Relaxed structures: Fe5Sn

Biaxial strain was applied to Fe5Sn in the (0001) plane. Positive strain is tensile. Indices refer to the conventional cell of the ordered crystal (P-3m1). On the cubic axes of the simpler crystal in which Fe and Sn aren't told apart, (0001) is of the type {111}. The atoms and the rest of the lattice relaxed, so that the only stress is the imposed one.

Fe5Sn (P-3m1), spin-polarized, relaxed in PBEsol (VASP):
{"group": "P-3m1", "cell": {"a": 4.086, "c": 5.149}, "sites": [["Fe", "1a", 0, 0, 0], ["Fe", "2d", "1/3", "2/3", 0.1665], ["Fe", "2d", "1/3", "2/3", 0.7074], ["Sn", "1b", 0, 0, 0.5]]}

Fe5Sn (P-3m1), -1.5% biaxial strain in the (0001) plane, spin-polarized, relaxed in PBEsol (VASP):
{"group": "P-3m1", "cell": {"a": 4.024, "c": 5.214}, "sites": [["Fe", "1a", 0, 0, 0], ["Fe", "2d", "1/3", "2/3", 0.165], ["Fe", "2d", "1/3", "2/3", 0.7096], ["Sn", "1b", 0, 0, 0.5]]}

Fe5Sn (P-3m1), -1.5% biaxial strain in the (0001) plane, spin-polarized, relaxed in r2SCAN (GPAW):
{"group": "P-3m1", "cell": {"a": 4.126, "c": 5.285}, "sites": [["Fe", "1a", 0, 0, 0], ["Fe", "2d", "1/3", "2/3", 0.1702], ["Fe", "2d", "1/3", "2/3", 0.7072], ["Sn", "1b", 0, 0, 0.5]]}

Fe5Sn (P-3m1), -3% biaxial strain in the (0001) plane, spin-polarized, relaxed in PBEsol (VASP):
{"group": "P-3m1", "cell": {"a": 3.962, "c": 5.291}, "sites": [["Fe", "1a", 0, 0, 0], ["Fe", "2d", "1/3", "2/3", 0.163], ["Fe", "2d", "1/3", "2/3", 0.7117], ["Sn", "1b", 0, 0, 0.5]]}

Fe5Sn (P-3m1), -3% biaxial strain in the (0001) plane, spin-polarized, relaxed in r2SCAN (GPAW):
{"group": "P-3m1", "cell": {"a": 4.063, "c": 5.343}, "sites": [["Fe", "1a", 0, 0, 0], ["Fe", "2d", "1/3", "2/3", 0.1679], ["Fe", "2d", "1/3", "2/3", 0.7083], ["Sn", "1b", 0, 0, 0.5]]}

Fe5Sn (P-3m1), -4.5% biaxial strain in the (0001) plane, spin-polarized, relaxed in PBEsol (VASP):
{"group": "P-3m1", "cell": {"a": 3.901, "c": 5.383}, "sites": [["Fe", "1a", 0, 0, 0], ["Fe", "2d", "1/3", "2/3", 0.1604], ["Fe", "2d", "1/3", "2/3", 0.7135], ["Sn", "1b", 0, 0, 0.5]]}

Fe5Sn (P-3m1), -4.5% biaxial strain in the (0001) plane, spin-polarized, relaxed in r2SCAN (GPAW):
{"group": "P-3m1", "cell": {"a": 4.001, "c": 5.418}, "sites": [["Fe", "1a", 0, 0, 0], ["Fe", "2d", "1/3", "2/3", 0.1654], ["Fe", "2d", "1/3", "2/3", 0.7093], ["Sn", "1b", 0, 0, 0.5]]}

Fe5Sn (P-3m1), -4.5% biaxial strain in the (0001) plane, other dimensions held, spin-polarized, relaxed in PBEsol (VASP):
{"group": "P-3m1", "cell": {"a": 3.901, "c": 5.15}, "sites": [["Fe", "1a", 0, 0, 0], ["Fe", "2d", "1/3", "2/3", 0.1646], ["Fe", "2d", "1/3", "2/3", 0.7069], ["Sn", "1b", 0, 0, 0.5]]}

Fe5Sn (P-3m1), -4.5% biaxial strain in the (0001) plane, other dimensions held, spin-polarized, relaxed in r2SCAN (GPAW):
{"group": "P-3m1", "cell": {"a": 4.001, "c": 5.24}, "sites": [["Fe", "1a", 0, 0, 0], ["Fe", "2d", "1/3", "2/3", 0.1686], ["Fe", "2d", "1/3", "2/3", 0.7055], ["Sn", "1b", 0, 0, 0.5]]}
